Relaxed structures: Ru2IrCo4

In Ru2IrCo4, a fraction x of the Ir atoms was replaced by Rh. Every composition used one cell of 14 atoms with 2 of these sites, and the atoms and the lattice relaxed.

Ru2IrCo4 (Cm), spin-polarized, relaxed in PBEsol (VASP):
{"group": "Cm", "cell": {"a": 4.495, "b": 2.595, "c": 14.438, "beta": 95.92}, "sites": [["Co", "2a", 0.0736, 0.5, 0.7221], ["Co", "2a", 0.2147, 0.5, 0.144], ["Co", "2a", 0.2855, 0, 0.8556], ["Co", "2a", 0.4256, 0, 0.2765], ["Ir", "2a", 0.1412, 0, 0.4239], ["Ru", "2a", 0.3596, 0.5, 0.5784], ["Ru", "2a", 0.4998, 0.5, 0.9995]]}

Ru2RhCo4 (Cm), spin-polarized, relaxed in PBEsol (VASP):
{"group": "Cm", "cell": {"a": 4.467, "b": 2.58, "c": 14.449, "beta": 95.88}, "sites": [["Co", "2a", 0.0743, 0.5, 0.7229], ["Co", "2a", 0.2144, 0.5, 0.1445], ["Co", "2a", 0.2851, 0, 0.8554], ["Co", "2a", 0.4267, 0, 0.2787], ["Rh", "2a", 0.3587, 0.5, 0.576], ["Ru", "2a", 0.0002, 0, 0.0005], ["Ru", "2a", 0.1406, 0, 0.422]]}
